Triclinic AgC2SeSO6F6 from first principles

AgC2SeSO6F6 was modelled from AgC2S2O6F6 (P-1) by replacing 50% of the S by Se in an ordered pattern.

Structure relaxed by r2SCAN+D3(BJ) in a DFT program. Relaxed separately: the hybrid HSE06+D3(BJ) and rVV10.

Computing times, on virtual CPUs of a shared AMD EPYC server
Method | k-points | One run
r2SCAN+D3(BJ) | 8×8×3 | 2.8 min on 2 CPUs
rVV10 | 8×8×3 | 3.9 min on 1 CPU
r2SCAN | 8×8×3 | 3.6 min on 1 CPU
HSEsol | 8×8×3 | 6.7 min on 8 CPUs
HSE06+D3(BJ) | 8×8×3 | 2.5 min on 8 CPUs
One run is the wall time to compute the 17-atom cell from scratch, at fixed geometry with those k-points, plus any analysis of its bands, orbitals and charges, which differs between methods.

The formation energy's elemental references include diamond-cubic C and the S8 molecule. HSE06+D3(BJ): In tests on layered crystals, this functional made a layer's own lattice about 1% too small, and put the layers about 3% too close. HSE06+D3(BJ) tends to make a metal's bands too wide and its moments too large, so a GGA is often nearer to measurement. The density of states is a broadened average over interpolated bands, and can be 20% or more from the value at the Fermi level itself.

Triclinic, P1 (No. 1), with a = 4.968 Å, b = 5.119 Å, c = 10.838 Å, α = 88.9°, β = 83.6°, γ = 61.3°
C (0.533, 0.792, 0.3383), (0.460, 0.201, 0.6488)
O (0.075, 0.297, 0.8837), (0.900, 0.714, 0.1356), (0.343, 0.991, 0.1243), (0.705, 0.981, 0.8817), (0.411, 0.592, 0.8576), (0.600, 0.448, 0.1472)
F (0.257, 0.824, 0.3809), (0.736, 0.157, 0.6025), (0.242, 0.436, 0.6002), (0.749, 0.564, 0.3921), (0.542, 0.040, 0.3663), (0.432, 0.962, 0.6285)
Se (0.410, 0.281, 0.8365)
S (0.600, 0.724, 0.1678)
Ag (0.006, 0.996, 0.0081)

Method | Formation energy (eV/atom) | Volume per atom (Å³) | Bulk modulus (GPa) | Density of states within 0.4 eV of E_F (states/eV per atom)
r2SCAN+D3(BJ) | −1.184 | 14.13 | n/a | 0.14
HSE06+D3(BJ) | −1.099 | 14.59 | n/a | 0.11
rVV10 | −1.109 | 14.41 | 14 | 0.16

It has no band gap in r2SCAN+D3(BJ), and the states at the Fermi level are mainly Ag d and O p. It has none in HSEsol or HSE06+D3(BJ) either.

At 0 K, r2SCAN+D3(BJ) finds no imaginary vibration at the zone centre.